Relaxed structures: Bi2SiO5

In Bi2SiO5, one Bi atom in 8 was replaced by Ti, Ge or Sb. All runs used one cell of 32 atoms, in which the atoms and the lattice relaxed.

Ti substituting for Bi in Bi2SiO5 (Cmc21), 1 in 8, spin-polarized, relaxed in HSE06:
32
Lattice="0.0056 5.4029 5.2507 -0.1128 -5.6054 5.4558 7.6617 -2.6678 -0.0245" pbc="T T T"
O 6.291 -1.839 0.466
O 3.781 -0.125 1.395
Bi 2.657 1.33 2.522
Bi 5.009 -1.505 2.642
O 6.26 -3.77 3.148
Si -0.048 -1.967 3.18
O 1.328 -1.216 3.551
O 3.866 0.17 3.971
O 3.665 -5.375 4.121
O 3.78 -2.493 4.213
O 7.416 -5.805 4.311
O -0.002 2.571 4.263
Ti 2.634 -0.924 4.988
Bi 2.516 4.322 5.105
Bi 5.027 -3.903 5.212
Bi 5.229 1.626 5.169
Si -0.01 1.649 5.642
O 1.333 0.747 5.677
Si 7.52 -6.571 5.761
O 6.249 -1.791 5.758
O 1.263 -4.677 5.899
O 3.536 -0.366 6.652
O 3.836 2.485 6.751
O 3.821 -3.014 6.854
O 7.488 -5.463 6.991
O 0.122 2.689 6.952
Bi 2.449 1.071 7.776
Bi 4.978 -1.574 7.894
Si 7.55 -4.624 8.407
O 1.275 -1.15 8.497
O 6.211 -3.748 8.564
O 3.833 -2.704 9.481

Ti substituting for Bi in Bi2SiO5 (Cmc21), 1 in 8, spin-polarized, relaxed in PBEsol:
32
Lattice="-0.0738 5.4212 5.2431 -0.1655 -5.4939 5.3151 7.5634 -2.6652 -0.152" pbc="T T T"
O 6.101 -1.757 0.373
O 3.808 0.049 1.334
O 3.746 -2.761 1.352
Bi 2.509 1.335 2.525
Bi 5.036 -1.474 2.582
O 6.116 -3.715 2.964
Si -0.065 -1.884 3.107
O 1.289 -1.154 3.626
O 7.289 -5.855 3.957
O 3.689 -5.392 3.981
O 3.67 -2.545 4.019
O 3.748 0.053 3.961
O 0.017 2.603 4.141
Ti 2.688 -1.154 4.994
Bi 2.431 4.272 5.119
Bi 4.869 -3.91 5.224
Bi 4.988 1.51 5.207
Si 7.348 -6.499 5.476
O 6.022 -1.579 5.549
Si -0.078 1.759 5.576
O 1.23 0.805 5.674
O 1.141 -4.694 5.785
O 3.396 -2.654 6.505
O 3.589 -0.084 6.491
O -0.094 -2.623 6.764
O 0.109 2.9 6.82
Bi 2.29 1.164 7.689
Bi 4.832 -1.487 7.791
Si 7.347 -4.449 8.042
O 5.908 -3.724 8.106
O 1.131 -0.901 8.353
O 3.574 -2.726 9.205

Ti substituting for Bi in Bi2SiO5 (Cmc21), 1 in 8, spin-polarized, relaxed in r2SCAN:
32
Lattice="-0.0138 5.4033 5.2409 -0.1034 -5.5722 5.4114 7.6151 -2.6797 -0.0406" pbc="T T T"
O 6.227 -1.815 0.415
O 3.787 -0.098 1.388
O 3.796 -2.884 1.475
Bi 2.596 1.311 2.554
Bi 5.016 -1.511 2.659
O 6.209 -3.759 3.084
Si -0.035 -1.917 3.12
O 1.338 -1.153 3.49
O 3.846 0.134 3.976
O 3.672 -5.391 4.1
O 7.418 -5.795 4.212
O 3.729 -2.52 4.18
O 0.009 2.554 4.199
Ti 2.623 -0.967 5.007
Bi 4.981 -3.92 5.245
Bi 5.17 1.586 5.202
Bi 2.481 4.275 5.151
Si -0.019 1.662 5.6
Si 7.488 -6.547 5.672
O 6.174 -1.758 5.697
O 1.308 0.741 5.668
O 1.261 -4.667 5.846
O 3.54 -0.308 6.623
O 3.726 -2.948 6.794
O 7.482 -5.41 6.878
O 0.118 2.746 6.877
Bi 2.398 1.081 7.792
Bi 4.948 -1.561 7.888
Si 7.504 -4.591 8.309
O 1.268 -1.092 8.447
O 6.141 -3.75 8.464
O 3.77 -2.721 9.43

Ge substituting for Bi in Bi2SiO5 (Cmc21), 1 in 8, spin-polarized, relaxed in HSE06:
32
Lattice="-0.0518 5.4564 5.3137 -0.0197 -5.5617 5.4223 7.6691 -2.7765 -0.0237" pbc="T T T"
O 6.258 -1.867 0.442
O 3.78 -0.185 1.405
Bi 5.102 -1.603 2.568
Bi 2.556 1.195 2.554
O 6.401 -3.68 3.238
Si 0.045 -1.83 3.184
O 1.494 -1.118 3.376
O 3.748 -5.411 4.103
O 3.779 0.073 4.05
O 3.848 -2.539 4.238
O 7.572 -5.76 4.339
O 7.54 -0.082 4.302
Ge 2.79 -1.167 4.954
Bi 5.14 1.568 5.202
Bi 2.48 4.295 5.156
Bi 5.065 -4.009 5.266
Si 7.597 -0.965 5.701
O 1.31 0.998 5.738
Si 7.62 -6.59 5.755
O 1.302 -4.673 5.908
O 6.235 -1.809 5.854
O 3.585 -0.392 6.618
O 3.868 2.446 6.817
O 3.883 -3.081 6.876
O 7.547 -5.538 7.036
O -0.01 2.86 7.026
Bi 2.38 0.988 7.723
Bi 5.03 -1.637 7.893
Si 7.576 -4.628 8.405
O 6.242 -3.736 8.506
O 1.303 -1.059 8.511
O 3.828 -2.733 9.505

Ge substituting for Bi in Bi2SiO5 (Cmc21), 1 in 8, spin-polarized, relaxed in PBEsol:
32
Lattice="-0.0454 5.4352 5.2817 -0.0348 -5.5273 5.3763 7.5895 -2.7479 -0.0335" pbc="T T T"
O 6.161 -1.827 0.412
O 3.792 -0.105 1.392
O 3.813 -2.906 1.475
Bi 5.074 -1.565 2.61
Bi 2.501 1.237 2.591
O 6.267 -3.679 3.143
Si 0.031 -1.811 3.101
O 1.466 -1.066 3.328
O 3.777 0.054 4.025
O 3.733 -5.417 4.068
O 3.777 2.781 4.061
O 7.501 -5.769 4.2
O 3.747 -2.561 4.19
O 7.496 -0.148 4.179
Ge 2.743 -1.143 4.987
Bi 5.083 1.521 5.247
Bi 2.457 4.241 5.213
Bi 5.001 -3.989 5.309
Si 7.539 -0.99 5.611
Si 7.528 -6.543 5.657
O 1.335 0.93 5.692
O 6.148 -1.795 5.779
O 1.295 -4.655 5.856
O 3.621 -0.283 6.587
O 3.753 -2.956 6.805
O 7.476 -5.419 6.882
O 0.031 2.883 6.889
Bi 2.352 1.036 7.77
Bi 4.983 -1.586 7.915
Si 7.493 -4.573 8.299
O 6.124 -3.724 8.43
O 1.3 -1.025 8.46

Ge substituting for Bi in Bi2SiO5 (Cmc21), 1 in 8, spin-polarized, relaxed in r2SCAN:
32
Lattice="-0.0491 5.4493 5.2887 -0.0198 -5.5488 5.3911 7.6319 -2.7695 -0.0234" pbc="T T T"
O 6.215 -1.846 0.416
O 3.782 -0.15 1.407
O 3.879 -2.972 1.506
Bi 5.097 -1.59 2.603
Bi 2.52 1.214 2.586
Si 0.045 -1.818 3.123
O 6.353 -3.676 3.18
O 1.492 -1.102 3.324
O 3.769 0.065 4.047
O 3.738 -5.419 4.087
O 3.817 2.806 4.081
O 3.805 -2.547 4.23
O 7.52 -0.122 4.227
O 7.548 -5.764 4.258
Ge 2.769 -1.162 4.97
Bi 5.12 1.544 5.231
Bi 2.461 4.268 5.193
Bi 5.042 -4.011 5.299
Si 7.57 -0.983 5.64
Si 7.586 -6.572 5.688
O 1.322 0.972 5.697
O 6.198 -1.808 5.801
O 1.304 -4.663 5.856
O 3.592 -0.355 6.601
O 7.526 -5.489 6.942
O 3.834 -3.035 6.85
O 0.003 2.875 6.934
Bi 2.357 1.003 7.746
Bi 5.014 -1.613 7.905
Si 7.546 -4.612 8.333
O 6.2 -3.739 8.447
O 1.31 -1.053 8.465

Sb substituting for Bi in Bi2SiO5 (Cmc21), 1 in 8, relaxed in HSE06:
32
Lattice="-0.0131 5.5084 5.3773 0.0319 -5.4566 5.3238 7.6936 -2.7722 0" pbc="T T T"
O 3.933 -2.881 1.453
O 3.79 -0.109 1.46
Bi 5.174 -1.558 2.575
Bi 2.443 1.011 2.665
O 1.391 -0.942 2.94
Si 7.69 -4.497 2.998
O 6.344 -3.632 3.204
O 3.855 -5.374 4.076
O 3.883 2.832 4.134
O 0.03 -2.822 4.244
O 3.947 -2.593 4.163
O 3.794 0.022 4.178
O 7.626 -0.087 4.292
Bi 5.19 -3.943 5.278
Bi 5.114 1.544 5.288
Bi 2.556 4.31 5.275
Sb 2.838 -1.342 5.389
Si 0.044 -3.663 5.666
Si 7.671 -0.922 5.719
O 6.351 -7.262 5.76
O 1.405 -4.512 5.796
O 6.35 -1.833 5.818
O 1.414 1.154 5.853
O 3.894 -2.733 6.72
O 3.797 -0.122 6.769
O 7.699 -5.379 6.953
O 7.521 0.163 6.97
Bi 2.501 1.19 7.893
Bi 5.188 -1.568 7.983
Si 7.693 -4.485 8.337
O 6.306 -3.663 8.413
O 1.369 -0.878 8.476

Sb substituting for Bi in Bi2SiO5 (Cmc21), 1 in 8, relaxed in PBEsol:
32
Lattice="-0.008 5.4787 5.3288 0.0221 -5.4508 5.3 7.6011 -2.7533 0.0028" pbc="T T T"
O 3.832 -2.81 1.46
O 3.8 -0.047 1.455
Bi 5.115 -1.522 2.649
Bi 2.453 1.126 2.688
Si 0.012 -1.719 2.937
O 1.43 -0.958 2.934
O 6.246 -3.63 3.155
O 3.829 -5.411 4.072
O 0.031 -2.889 4.127
O 3.832 -2.632 4.146
O 3.792 -0.002 4.137
O 3.785 2.77 4.108
O 7.554 -0.183 4.165
Bi 5.126 -3.95 5.325
Bi 5.088 1.532 5.316
Bi 2.506 4.261 5.338
Sb 2.726 -1.299 5.357
Si 0.035 -3.68 5.587
Si 7.589 -0.96 5.635
O 6.236 -7.248 5.699
O 1.416 -4.505 5.744
O 6.233 -1.829 5.767
O 1.426 1.08 5.787
O 3.79 -2.732 6.723
O 3.784 -0.095 6.732
O 7.591 -5.311 6.823
O 7.463 0.21 6.819
Bi 2.469 1.193 7.933
Bi 5.106 -1.523 8.003
Si 7.595 -4.484 8.257
O 6.19 -3.685 8.372
O 1.372 -0.905 8.426

Sb substituting for Bi in Bi2SiO5 (Cmc21), 1 in 8, relaxed in r2SCAN:
32
Lattice="-0.01 5.4974 5.3496 0.0287 -5.4581 5.3092 7.6493 -2.7657 0.0033" pbc="T T T"
O 3.887 -2.845 1.465
O 3.792 -0.074 1.466
Bi 5.149 -1.54 2.627
Bi 2.443 1.066 2.696
O 1.4 -0.946 2.905
Si 7.65 -4.489 2.958
O 6.293 -3.64 3.165
O 3.841 -5.399 4.078
O 3.84 2.801 4.127
O 0.033 -2.842 4.184
O 3.897 -2.614 4.164
O 7.596 -0.122 4.228
O 3.789 0.004 4.164
Bi 5.168 -3.952 5.313
Bi 5.108 1.542 5.314
Bi 2.525 4.293 5.318
Sb 2.793 -1.335 5.391
Si 0.044 -3.675 5.612
O 6.303 -7.262 5.708
O 1.415 -4.509 5.747
Si 7.634 -0.942 5.666
O 6.299 -1.834 5.769
O 1.423 1.127 5.806
O 3.85 -2.733 6.727
O 3.789 -0.111 6.756
O 7.65 -5.367 6.886
O 7.491 0.171 6.893
Bi 2.477 1.189 7.916
Bi 5.153 -1.544 8.01
Si 7.648 -4.491 8.283
O 6.252 -3.683 8.371
O 1.368 -0.892 8.429
